Relaxed structures: AuCu

The outermost plane of Au on both faces of a (110) film of AuCu was replaced by Ti, Ni or Ir. The film has 10 atoms in its cell. They relaxed, at the in-plane lattice that an earlier step gave it.

A (110) film of AuCu, about 10 Å thick, relaxed in PBEsol (VASP) (doubtful):
10
Lattice="3.5235 0 0 0 4.0169 0 0 0 21.0336" pbc="T T F"
Au 0 2.008 6.509
Cu 1.762 0 6.583
Au 0 0 8.52
Cu 1.762 2.008 8.476
Cu 1.762 0 10.517
Au 0 2.008 10.517
Au 0 0 12.514
Cu 1.762 2.008 12.557
Cu 1.762 0 14.451
Au 0 2.008 14.525

A (110) film of AuCu, about 10 Å thick, with Ti for the outermost Au, relaxed in PBEsol (VASP) (doubtful):
10
Lattice="3.5235 0 0 0 4.0169 0 0 0 21.0165" pbc="T T F"
Ti 0 2.008 6.484
Cu 1.762 0 6.651
Cu 1.762 2.008 8.432
Au 0 0 8.498
Cu 1.762 0 10.508
Au 0 2.008 10.508
Au 0 0 12.518
Cu 1.762 2.008 12.584
Cu 1.762 0 14.366
Ti 0 2.008 14.533

A (110) film of AuCu, about 10 Å thick, with Ni for the outermost Au, relaxed in PBEsol (VASP) (doubtful):
10
Lattice="3.5235 0 0 0 4.0169 0 0 0 21.0165" pbc="T T F"
Cu 1.762 0 6.671
Ni 0 2.008 6.829
Au 0 0 8.501
Cu 1.762 2.008 8.489
Cu 1.762 0 10.508
Au 0 2.008 10.508
Au 0 0 12.515
Cu 1.762 2.008 12.527
Ni 0 2.008 14.187
Cu 1.762 0 14.345

A (110) film of AuCu, about 10 Å thick, with Ir for the outermost Au, relaxed in PBEsol (VASP) (doubtful):
10
Lattice="3.5235 0 0 0 4.0169 0 0 0 21.0165" pbc="T T F"
Cu 1.762 0 6.529
Ir 0 2.008 6.667
Au 0 0 8.516
Cu 1.762 2.008 8.5
Cu 1.762 0 10.508
Au 0 2.008 10.508
Au 0 0 12.5
Cu 1.762 2.008 12.517
Ir 0 2.008 14.349
Cu 1.762 0 14.487
